Relaxed structures: PtCu

The crystal structure of PtCu was changed from P3m1 to CuPt type or CsCl type. The composition was held, and the atoms and the lattice relaxed within each structure's symmetry.

PtCu (P3m1), relaxed in r2SCAN (VASP):
{"group": "P3m1", "cell": {"a": 2.706, "c": 12.921}, "sites": [["Cu", "1a", 0, 0, 0.0059], ["Cu", "1a", 0, 0, 0.4886], ["Cu", "1c", "2/3", "1/3", 0.3382], ["Pt", "1b", "1/3", "2/3", 0.1722], ["Pt", "1b", "1/3", "2/3", 0.6528], ["Pt", "1c", "2/3", "1/3", 0.8423]]}

PtCu (P3m1), relaxed in MS2 (GPAW):
{"group": "P3m1", "cell": {"a": 2.685, "c": 12.829}, "sites": [["Cu", "1a", 0, 0, 0.0053], ["Cu", "1a", 0, 0, 0.4895], ["Cu", "1c", "2/3", "1/3", 0.3382], ["Pt", "1b", "1/3", "2/3", 0.1719], ["Pt", "1b", "1/3", "2/3", 0.6542], ["Pt", "1c", "2/3", "1/3", 0.841]]}

PtCu (P3m1), relaxed in PBE (CP2K):
{"group": "P3m1", "cell": {"a": 2.736, "c": 13.06}, "sites": [["Cu", "1a", 0, 0, 0.0047], ["Cu", "1a", 0, 0, 0.4906], ["Cu", "1c", "2/3", "1/3", 0.3377], ["Pt", "1b", "1/3", "2/3", 0.1713], ["Pt", "1b", "1/3", "2/3", 0.655], ["Pt", "1c", "2/3", "1/3", 0.8408]]}

PtCu (R-3m), relaxed in MS2 (GPAW):
{"group": "R-3m", "cell": {"a": 2.69, "c": 12.772}, "sites": [["Cu", "3a", 0, 0, 0], ["Pt", "3b", 0, 0, 0.5]]}

PtCu (R-3m), relaxed in PBE (CP2K):
{"group": "R-3m", "cell": {"a": 2.742, "c": 12.988}, "sites": [["Cu", "3a", 0, 0, 0], ["Pt", "3b", 0, 0, 0.5]]}

PtCu (Pm-3m), unstable to distortion according to a learned potential, relaxed in LDA (Quantum ESPRESSO):
{"group": "Pm-3m", "cell": {"a": 2.948}, "sites": [["Cu", "1a", 0, 0, 0], ["Pt", "1b", 0.5, 0.5, 0.5]]}

PtCu (Pm-3m), unstable to distortion according to a learned potential, relaxed in MS2 (GPAW):
{"group": "Pm-3m", "cell": {"a": 2.972}, "sites": [["Cu", "1a", 0, 0, 0], ["Pt", "1b", 0.5, 0.5, 0.5]]}
